Relaxed structures: InAlNSb

In InAlNSb, every Al atom was replaced by B or Ga. Each began in the structure of InAlNSb, and the atoms and the lattice relaxed within its symmetry.

InAlNSb (Cm), unstable to distortion according to a learned potential, relaxed in rVV10 (our DFT code):
{"group": "Cm", "cell": {"a": 17.949, "b": 3.269, "c": 5.886, "beta": 100.57}, "sites": [["Al", "2a", 0.3182, 0.5, 0.2217], ["Al", "2a", 0.4562, 0, 0.0831], ["In", "2a", 0.3173, 0, 0.6235], ["In", "2a", 0.4921, 0.5, 0.5861], ["N", "2a", 0.4194, 0.5, 0.1972], ["N", "2a", 0.4439, 0, 0.7609], ["Sb", "2a", 0.1042, 0.5, 0.3523], ["Sb", "2a", 0.2086, 0, 0.9351]]}

InAlNSb (Cm), unstable to distortion according to a learned potential, relaxed in vdW-DF-cx (SIESTA):
{"group": "Cm", "cell": {"a": 17.13, "b": 3.26, "c": 5.858, "beta": 100.85}, "sites": [["Al", "2a", 0.3124, 0.5, 0.223], ["Al", "2a", 0.4584, 0, 0.0851], ["In", "2a", 0.3148, 0, 0.6247], ["In", "2a", 0.4954, 0.5, 0.5854], ["N", "2a", 0.4197, 0.5, 0.1998], ["N", "2a", 0.4466, 0, 0.7602], ["Sb", "2a", 0.1121, 0.5, 0.3522], ["Sb", "2a", 0.2006, 0, 0.9297]]}

InBNSb (Cm), unstable to distortion according to a learned potential, relaxed in rVV10 (our DFT code):
{"group": "Cm", "cell": {"a": 17.799, "b": 3.17, "c": 5.562, "beta": 106.93}, "sites": [["B", "2a", 0.3363, 0.5, 0.558], ["B", "2a", 0.454, 0, 0.8394], ["In", "2a", 0.3025, 0, 0.008], ["In", "2a", 0.4914, 0.5, 0.3512], ["N", "2a", 0.4158, 0.5, 0.675], ["N", "2a", 0.4372, 0, 0.0799], ["Sb", "2a", 0.0867, 0.5, 0.8053], ["Sb", "2a", 0.236, 0, 0.4432]]}

InBNSb (Cm), unstable to distortion according to a learned potential, relaxed in vdW-DF-cx (SIESTA):
{"group": "Cm", "cell": {"a": 17.296, "b": 3.086, "c": 5.279, "beta": 106.53}, "sites": [["B", "2a", 0.3307, 0.5, 0.1865], ["B", "2a", 0.4469, 0, 0.0856], ["In", "2a", 0.0021, 0, 0.6499], ["In", "2a", 0.3096, 0, 0.5576], ["N", "2a", 0.4141, 0.5, 0.1836], ["N", "2a", 0.438, 0, 0.7997], ["Sb", "2a", 0.0938, 0.5, 0.3421], ["Sb", "2a", 0.2249, 0, 0.9549]]}

InGaNSb (Cm), relaxed in rVV10 (our DFT code):
{"group": "Cm", "cell": {"a": 17.795, "b": 3.343, "c": 5.919, "beta": 100.6}, "sites": [["Ga", "2a", 0.3144, 0.5, 0.2241], ["Ga", "2a", 0.4624, 0, 0.0819], ["In", "2a", 0.3151, 0, 0.6238], ["In", "2a", 0.4906, 0.5, 0.5797], ["N", "2a", 0.422, 0.5, 0.2063], ["N", "2a", 0.4427, 0, 0.7476], ["Sb", "2a", 0.1075, 0.5, 0.3584], ["Sb", "2a", 0.2054, 0, 0.9383]]}

InGaNSb (Cm), relaxed in vdW-DF-cx (SIESTA):
{"group": "Cm", "cell": {"a": 17.283, "b": 3.313, "c": 5.871, "beta": 101.09}, "sites": [["Ga", "2a", 0.3117, 0.5, 0.2238], ["Ga", "2a", 0.4635, 0, 0.0834], ["In", "2a", 0.3129, 0, 0.6217], ["In", "2a", 0.4931, 0.5, 0.581], ["N", "2a", 0.4223, 0.5, 0.2071], ["N", "2a", 0.4437, 0, 0.7478], ["Sb", "2a", 0.1122, 0.5, 0.3622], ["Sb", "2a", 0.2005, 0, 0.933]]}

InGaNSb (Cm), held on the lattice of InAlNSb, relaxed in rVV10 (our DFT code):
{"group": "Cm", "cell": {"a": 17.945, "b": 3.27, "c": 5.886, "beta": 100.58}, "sites": [["Ga", "2a", 0.3149, 0.5, 0.2255], ["Ga", "2a", 0.4623, 0, 0.0827], ["In", "2a", 0.3161, 0, 0.6265], ["In", "2a", 0.4911, 0.5, 0.5798], ["N", "2a", 0.4215, 0.5, 0.2087], ["N", "2a", 0.4419, 0, 0.7486], ["Sb", "2a", 0.1067, 0.5, 0.3561], ["Sb", "2a", 0.2055, 0, 0.9323]]}

InGaNSb (Cm), held on the lattice of InAlNSb, relaxed in vdW-DF-cx (SIESTA):
{"group": "Cm", "cell": {"a": 17.128, "b": 3.26, "c": 5.859, "beta": 100.85}, "sites": [["Ga", "2a", 0.3108, 0.5, 0.225], ["Ga", "2a", 0.4641, 0, 0.0837], ["In", "2a", 0.3128, 0, 0.6234], ["In", "2a", 0.4944, 0.5, 0.581], ["N", "2a", 0.4222, 0.5, 0.2094], ["N", "2a", 0.4437, 0, 0.7492], ["Sb", "2a", 0.1137, 0.5, 0.3592], ["Sb", "2a", 0.1983, 0, 0.9292]]}
